Relaxed structures: AgNbO3

In AgNbO3, a fraction x of the Nb atoms was replaced by Sb. Every composition used one cell of 10 atoms with 2 of these sites, and the atoms and the lattice relaxed.

AgSbO3 (P4/mbm), unstable to distortion according to a learned potential, relaxed in PBEsol (VASP):
{"group": "P4/mbm", "cell": {"a": 5.488, "c": 3.983}, "sites": [["Ag", "2c", 0, 0.5, 0.5], ["O", "2b", 0, 0, 0.5], ["O", "4g", 0.1804, 0.3196, 0], ["Sb", "2a", 0, 0, 0]]}
